Relaxed structures: SrFe2As2

Films of SrFe2As2 with (101) faces were cut to different thicknesses. Each has the bulk's composition, and bare surfaces. The in-plane lattice was held at the bulk's, and all atoms relaxed.

The (101) surface of SrFe2As2 (I4/mmm), 3.8 Å film, spin-polarized, relaxed in PBE (VASP):
5
Lattice="3.9694 0 0 -1.9847 6.131 0 0 0 15.6494" pbc="T T F"
As 0 4.346 6.108
Fe 1.985 3.994 7.232
Sr 0 1.282 7.825
Fe 0 4.7 8.417
As 1.985 4.348 9.541

The (101) surface of SrFe2As2 (I4/mmm), 7.5 Å film, spin-polarized, relaxed in PBE (VASP):
10
Lattice="3.9694 0 0 -1.9847 6.131 0 0 0 19.4043" pbc="T T F"
As 0 5.024 6.501
Fe 1.985 4.227 7.41
Sr 0 1.354 7.474
Fe 0 4.519 8.894
As 1.985 3.318 9.539
As 1.985 0.527 9.866
Fe 1.985 5.457 10.511
Sr 0 2.491 11.931
Fe 0 5.749 11.994
As 1.985 4.952 12.904

The (101) surface of SrFe2As2 (I4/mmm), 11.3 Å film, spin-polarized, relaxed in PBE (VASP) (doubtful):
15
Lattice="3.9694 0 0 -1.9847 6.131 0 0 0 23.1591" pbc="T T F"
As 0 5.326 6.335
Fe 1.985 4.44 7.13
Sr 0 1.373 7.664
Fe 0 4.723 8.675
As 1.985 3.466 9.225
As 1.985 0.338 10.239
Fe 1.985 5.297 10.656
Sr 0 2.563 11.58
Fe 0 5.961 12.503
As 1.985 4.788 12.92
As 1.985 1.661 13.934
Fe 0 0.404 14.484
Sr 0 3.753 15.495
Fe 1.985 0.687 16.029
As 1.985 5.931 16.824
